Relaxed structures: Sc2GaN3

In Sc2GaN3, a fraction x of the Ga atoms was replaced by Al. Every composition used one cell of 12 atoms with 2 of these sites, and the atoms and the lattice relaxed.

Sc2GaN3 (I4/mmm), relaxed in revTPSS (VASP):
{"group": "I4/mmm", "cell": {"a": 3.15, "c": 13.248}, "sites": [["Ga", "2b", 0, 0, 0.5], ["N", "2a", 0, 0, 0], ["N", "4e", 0, 0, 0.3361], ["Sc", "4e", 0, 0, 0.1632]]}

Sc4AlGaN6 (Cmmm), relaxed in revTPSS (VASP):
{"group": "Cmmm", "cell": {"a": 4.436, "b": 13.16, "c": 4.436}, "sites": [["Al", "2d", 0, 0, 0.5], ["Ga", "2b", 0, 0.5, 0], ["N", "2a", 0, 0, 0], ["N", "2c", 0, 0.5, 0.5], ["N", "4i", 0, 0.335, 0], ["N", "4j", 0, 0.1581, 0.5], ["Sc", "4i", 0, 0.163, 0], ["Sc", "4j", 0, 0.337, 0.5]]}

Sc2AlN3 (I4/mmm), relaxed in revTPSS (VASP):
{"group": "I4/mmm", "cell": {"a": 3.124, "c": 13.051}, "sites": [["Al", "2b", 0, 0, 0.5], ["N", "2a", 0, 0, 0], ["N", "4e", 0, 0, 0.3406], ["Sc", "4e", 0, 0, 0.1631]]}
